Relaxed structures: SrMgZn2Si2

In SrMgZn2Si2, every Mg atom was replaced by Al, Ag or Cd. Each began in the structure of SrMgZn2Si2, and the atoms and the lattice relaxed within its symmetry.

SrMgZn2Si2 (P-3m1), relaxed in PBEsol (our DFT code):
{"group": "P-3m1", "cell": {"a": 4.208, "c": 7.619}, "sites": [["Mg", "1b", 0, 0, 0.5], ["Si", "2d", "1/3", "2/3", 0.726], ["Sr", "1a", 0, 0, 0], ["Zn", "2d", "1/3", "2/3", 0.3085]]}

SrMgZn2Si2 (P-3m1), relaxed in optB86b-vdW (VASP):
{"group": "P-3m1", "cell": {"a": 4.23, "c": 7.723}, "sites": [["Mg", "1b", 0, 0, 0.5], ["Si", "2d", "1/3", "2/3", 0.7282], ["Sr", "1a", 0, 0, 0], ["Zn", "2d", "1/3", "2/3", 0.3074]]}

SrMgZn2Si2 (P-3m1), relaxed in BEEF-vdW (VASP):
{"group": "P-3m1", "cell": {"a": 4.263, "c": 7.84}, "sites": [["Mg", "1b", 0, 0, 0.5], ["Si", "2d", "1/3", "2/3", 0.7277], ["Sr", "1a", 0, 0, 0], ["Zn", "2d", "1/3", "2/3", 0.3091]]}

SrMgZn2Si2 (P-3m1), relaxed in r2SCAN (our DFT code):
{"group": "P-3m1", "cell": {"a": 4.198, "c": 7.931}, "sites": [["Mg", "1b", 0, 0, 0.5], ["Si", "2d", "1/3", "2/3", 0.7263], ["Sr", "1a", 0, 0, 0], ["Zn", "2d", "1/3", "2/3", 0.3044]]}

SrMgZn2Si2 (P-3m1), relaxed in HSE06 (our DFT code):
{"group": "P-3m1", "cell": {"a": 4.237, "c": 7.883}, "sites": [["Mg", "1b", 0, 0, 0.5], ["Si", "2d", "1/3", "2/3", 0.7275], ["Sr", "1a", 0, 0, 0], ["Zn", "2d", "1/3", "2/3", 0.3074]]}

SrMgZn2Si2 (P-3m1), relaxed in LDA (SIESTA):
{"group": "P-3m1", "cell": {"a": 4.212, "c": 7.325}, "sites": [["Mg", "1b", 0, 0, 0.5], ["Si", "2d", "1/3", "2/3", 0.7253], ["Sr", "1a", 0, 0, 0], ["Zn", "2d", "1/3", "2/3", 0.3195]]}

SrAlZn2Si2 (P-3m1), unstable to distortion according to a learned potential, relaxed in optB86b-vdW (VASP):
{"group": "P-3m1", "cell": {"a": 4.324, "c": 7.081}, "sites": [["Al", "1b", 0, 0, 0.5], ["Si", "2d", "1/3", "2/3", 0.7133], ["Sr", "1a", 0, 0, 0], ["Zn", "2d", "1/3", "2/3", 0.3243]]}

SrAlZn2Si2 (P-3m1), unstable to distortion according to a learned potential, relaxed in BEEF-vdW (VASP):
{"group": "P-3m1", "cell": {"a": 4.351, "c": 7.172}, "sites": [["Al", "1b", 0, 0, 0.5], ["Si", "2d", "1/3", "2/3", 0.7129], ["Sr", "1a", 0, 0, 0], ["Zn", "2d", "1/3", "2/3", 0.3293]]}

SrAlZn2Si2 (P-3m1), unstable to distortion according to a learned potential, relaxed in r2SCAN (our DFT code):
{"group": "P-3m1", "cell": {"a": 4.293, "c": 7.204}, "sites": [["Al", "1b", 0, 0, 0.5], ["Si", "2d", "1/3", "2/3", 0.7105], ["Sr", "1a", 0, 0, 0], ["Zn", "2d", "1/3", "2/3", 0.3328]]}

SrAlZn2Si2 (P-3m1), unstable to distortion according to a learned potential, relaxed in HSE06 (our DFT code):
{"group": "P-3m1", "cell": {"a": 4.356, "c": 7.109}, "sites": [["Al", "1b", 0, 0, 0.5], ["Si", "2d", "1/3", "2/3", 0.7078], ["Sr", "1a", 0, 0, 0], ["Zn", "2d", "1/3", "2/3", 0.3275]]}

SrAlZn2Si2 (P-3m1), unstable to distortion according to a learned potential, relaxed in LDA (SIESTA):
{"group": "P-3m1", "cell": {"a": 4.266, "c": 6.901}, "sites": [["Al", "1b", 0, 0, 0.5], ["Si", "2d", "1/3", "2/3", 0.7147], ["Sr", "1a", 0, 0, 0], ["Zn", "2d", "1/3", "2/3", 0.3294]]}

SrAgZn2Si2 (P-3m1), unstable to distortion according to a learned potential, relaxed in optB86b-vdW (VASP):
{"group": "P-3m1", "cell": {"a": 4.262, "c": 7.349}, "sites": [["Ag", "1b", 0, 0, 0.5], ["Si", "2d", "1/3", "2/3", 0.7265], ["Sr", "1a", 0, 0, 0], ["Zn", "2d", "1/3", "2/3", 0.3148]]}

SrAgZn2Si2 (P-3m1), unstable to distortion according to a learned potential, relaxed in BEEF-vdW (VASP):
{"group": "P-3m1", "cell": {"a": 4.312, "c": 7.481}, "sites": [["Ag", "1b", 0, 0, 0.5], ["Si", "2d", "1/3", "2/3", 0.7272], ["Sr", "1a", 0, 0, 0], ["Zn", "2d", "1/3", "2/3", 0.3137]]}

SrAgZn2Si2 (P-3m1), unstable to distortion according to a learned potential, relaxed in r2SCAN (our DFT code):
{"group": "P-3m1", "cell": {"a": 4.238, "c": 7.522}, "sites": [["Ag", "1b", 0, 0, 0.5], ["Si", "2d", "1/3", "2/3", 0.7233], ["Sr", "1a", 0, 0, 0], ["Zn", "2d", "1/3", "2/3", 0.3194]]}

SrAgZn2Si2 (P-3m1), unstable to distortion according to a learned potential, relaxed in HSE06 (our DFT code):
{"group": "P-3m1", "cell": {"a": 4.291, "c": 7.41}, "sites": [["Ag", "1b", 0, 0, 0.5], ["Si", "2d", "1/3", "2/3", 0.7258], ["Sr", "1a", 0, 0, 0], ["Zn", "2d", "1/3", "2/3", 0.3153]]}

SrAgZn2Si2 (P-3m1), unstable to distortion according to a learned potential, relaxed in LDA (SIESTA):
{"group": "P-3m1", "cell": {"a": 4.2, "c": 7.157}, "sites": [["Ag", "1b", 0, 0, 0.5], ["Si", "2d", "1/3", "2/3", 0.7282], ["Sr", "1a", 0, 0, 0], ["Zn", "2d", "1/3", "2/3", 0.3274]]}

SrCdZn2Si2 (P-3m1), relaxed in optB86b-vdW (VASP):
{"group": "P-3m1", "cell": {"a": 4.264, "c": 7.772}, "sites": [["Cd", "1b", 0, 0, 0.5], ["Si", "2d", "1/3", "2/3", 0.7378], ["Sr", "1a", 0, 0, 0], ["Zn", "2d", "1/3", "2/3", 0.2958]]}

SrCdZn2Si2 (P-3m1), relaxed in BEEF-vdW (VASP):
{"group": "P-3m1", "cell": {"a": 4.303, "c": 7.962}, "sites": [["Cd", "1b", 0, 0, 0.5], ["Si", "2d", "1/3", "2/3", 0.7379], ["Sr", "1a", 0, 0, 0], ["Zn", "2d", "1/3", "2/3", 0.2936]]}

SrCdZn2Si2 (P-3m1), relaxed in r2SCAN (our DFT code):
{"group": "P-3m1", "cell": {"a": 4.232, "c": 7.981}, "sites": [["Cd", "1b", 0, 0, 0.5], ["Si", "2d", "1/3", "2/3", 0.7341], ["Sr", "1a", 0, 0, 0], ["Zn", "2d", "1/3", "2/3", 0.2965]]}

SrCdZn2Si2 (P-3m1), relaxed in HSE06 (our DFT code):
{"group": "P-3m1", "cell": {"a": 4.272, "c": 7.912}, "sites": [["Cd", "1b", 0, 0, 0.5], ["Si", "2d", "1/3", "2/3", 0.7362], ["Sr", "1a", 0, 0, 0], ["Zn", "2d", "1/3", "2/3", 0.2988]]}

SrCdZn2Si2 (P-3m1), relaxed in LDA (SIESTA):
{"group": "P-3m1", "cell": {"a": 4.228, "c": 7.384}, "sites": [["Cd", "1b", 0, 0, 0.5], ["Si", "2d", "1/3", "2/3", 0.7354], ["Sr", "1a", 0, 0, 0], ["Zn", "2d", "1/3", "2/3", 0.3059]]}

SrAlZn2Si2 (P-3m1), held on the lattice of SrMgZn2Si2, relaxed in PBEsol (our DFT code):
{"group": "P-3m1", "cell": {"a": 4.208, "c": 7.619}, "sites": [["Al", "1b", 0, 0, 0.5], ["Si", "2d", "1/3", "2/3", 0.7078], ["Sr", "1a", 0, 0, 0], ["Zn", "2d", "1/3", "2/3", 0.3291]]}

SrAlZn2Si2 (P-3m1), held on the lattice of SrMgZn2Si2, relaxed in optB86b-vdW (VASP):
{"group": "P-3m1", "cell": {"a": 4.23, "c": 7.726}, "sites": [["Al", "1b", 0, 0, 0.5], ["Si", "2d", "1/3", "2/3", 0.7107], ["Sr", "1a", 0, 0, 0], ["Zn", "2d", "1/3", "2/3", 0.3245]]}

SrAlZn2Si2 (P-3m1), held on the lattice of SrMgZn2Si2, relaxed in BEEF-vdW (VASP):
{"group": "P-3m1", "cell": {"a": 4.263, "c": 7.843}, "sites": [["Al", "1b", 0, 0, 0.5], ["Si", "2d", "1/3", "2/3", 0.7086], ["Sr", "1a", 0, 0, 0], ["Zn", "2d", "1/3", "2/3", 0.3287]]}

SrAlZn2Si2 (P-3m1), held on the lattice of SrMgZn2Si2, relaxed in r2SCAN (our DFT code):
{"group": "P-3m1", "cell": {"a": 4.198, "c": 7.931}, "sites": [["Al", "1b", 0, 0, 0.5], ["Si", "2d", "1/3", "2/3", 0.7069], ["Sr", "1a", 0, 0, 0], ["Zn", "2d", "1/3", "2/3", 0.3262]]}

SrAlZn2Si2 (P-3m1), held on the lattice of SrMgZn2Si2, relaxed in HSE06 (our DFT code):
{"group": "P-3m1", "cell": {"a": 4.237, "c": 7.886}, "sites": [["Al", "1b", 0, 0, 0.5], ["Si", "2d", "1/3", "2/3", 0.7083], ["Sr", "1a", 0, 0, 0], ["Zn", "2d", "1/3", "2/3", 0.3242]]}

SrAlZn2Si2 (P-3m1), held on the lattice of SrMgZn2Si2, relaxed in LDA (SIESTA):
{"group": "P-3m1", "cell": {"a": 4.212, "c": 7.324}, "sites": [["Al", "1b", 0, 0, 0.5], ["Si", "2d", "1/3", "2/3", 0.7128], ["Sr", "1a", 0, 0, 0], ["Zn", "2d", "1/3", "2/3", 0.3369]]}
